Computed properties of ZrTiNi2Si4 (Pm)

The starting structure is that of TiSi (Pnma), with 1/2 of the Ti replaced by Ni and 1/4 of the Ti replaced by Zr in one ordered arrangement.

LDA: plane-wave DFT (VASP), gave the structure
PET-OMat-S: machine-learned potential, relaxed for itself

Computing times, on virtual CPUs of a shared server
Method | k-points | One run
LDA (VASP) | 8×10×7 | 4.1 min on 2 CPUs
rSCAN (VASP) | 8×10×7 | 6 min on 6 CPUs
PET-OMat-S | n/a | under 1 s on 1 CPU
One run is the wall time to compute the 8-atom cell from scratch, at fixed geometry with those k-points, plus any analysis of its bands, orbitals and charges, which differs between methods.

The density of states is a broadened average over interpolated bands, and can be 20% or more from the value at the Fermi level itself. The properties listed below are for a state with no moment on Ni.

The crystal is monoclinic (Pm). Its primitive cell in extended XYZ format, in Å:
8
Lattice="-0.0289 5.052 0 0 0 3.7793 5.5227 -0.0013 0" pbc="T T T"
Si 3.302 4.275 1.89
Si 2.731 0.721 0
Si 4.903 1.857 0
Si 0.079 3.256 1.89
Ti 1.871 3.203 0
Ni 3.555 1.871 1.89
Ni 4.665 4.332 0
Zr 0.869 0.688 1.89

At 0 K, PET-OMat-S finds no imaginary vibration in a supercell of 64 atoms.

Property | Method and value
Formation energy (eV/atom) | LDA gives −0.670, PET-OMat-S gives −0.565
Volume per atom (Å³) | LDA gives 13.18, PET-OMat-S gives 13.81
Bulk modulus (GPa) | PET-OMat-S gives 149
Density of states at E_F (states/eV per atom) | LDA gives 0.33

It has no band gap in LDA.